Computed properties of AlVGe2 (R3m)

The starting structure is that of SiGe (F-43m), with Si replaced by equal parts of Al and V in one ordered arrangement.

Method
We optimised the atoms and lattice with plane-wave PBE in Quantum ESPRESSO, keeping the symmetry. For comparison we relaxed it with the machine-learned potential PET-MAD-S 1.6 and PBEsol (VASP).

Computing times, on virtual CPUs of a shared server
Method | k-points | One run
PBE (Quantum ESPRESSO) | 11×11×11 | 94 s on 4 CPUs
PBEsol (VASP) | 11×11×11 | not given
r2SCAN (GPAW) | 11×11×11 | not given
PET-MAD-S 1.6 | n/a | under 1 s on 1 CPU
One run is the wall time to compute the 4-atom cell from scratch, at fixed geometry with those k-points, plus any analysis of its bands, orbitals and charges, which differs between methods.

A machine-learned potential finds that this structure, once disturbed, distorts and gains at least 372 meV per atom. The density of states is a broadened average over interpolated bands, and can be 20% or more from the value at the Fermi level itself. The orbitals' densities at the program's own Fermi level add up to more than the PBE density of states. Two such values in three are over 10% too low, and some by half. The Fermi velocity is from interpolated bands, which at times puts it 10 to 20% too low.

Structure
The crystal is trigonal (R3m). Its primitive cell in extended XYZ format, in Å:
4
Lattice="-4.0355 0 0 2.0178 -3.4948 0 2.0178 1.165 5.3192" pbc="T T T"
Al 0 0 0.251
V -2.018 -1.165 1.813
Ge 2.018 -1.165 4.511
Ge 0 0 2.733

Properties
Formation energy (eV/atom): PBE gives 0.354, PET-MAD-S 1.6 gives 0.445, PBEsol gives 0.351
Volume per atom (Å³): PBE gives 18.75, PET-MAD-S 1.6 gives 18.78, PBEsol gives 18.10
Bulk modulus (GPa): PET-MAD-S 1.6 gives 65
Density of states at E_F (states/eV per atom): PBE gives 0.70, PBEsol gives 0.68
Mean Fermi velocity (10⁵ m/s): PBE gives 2.2, PBEsol gives 2.2

It has no band gap in PBE, and the states at the Fermi level are mainly V d.

Stability
At 0 K, PET-MAD-S 1.6 finds it unstable, with imaginary vibration in a supercell of 32 atoms (down to 58i cm⁻¹). In PBE it is unstable against its elements.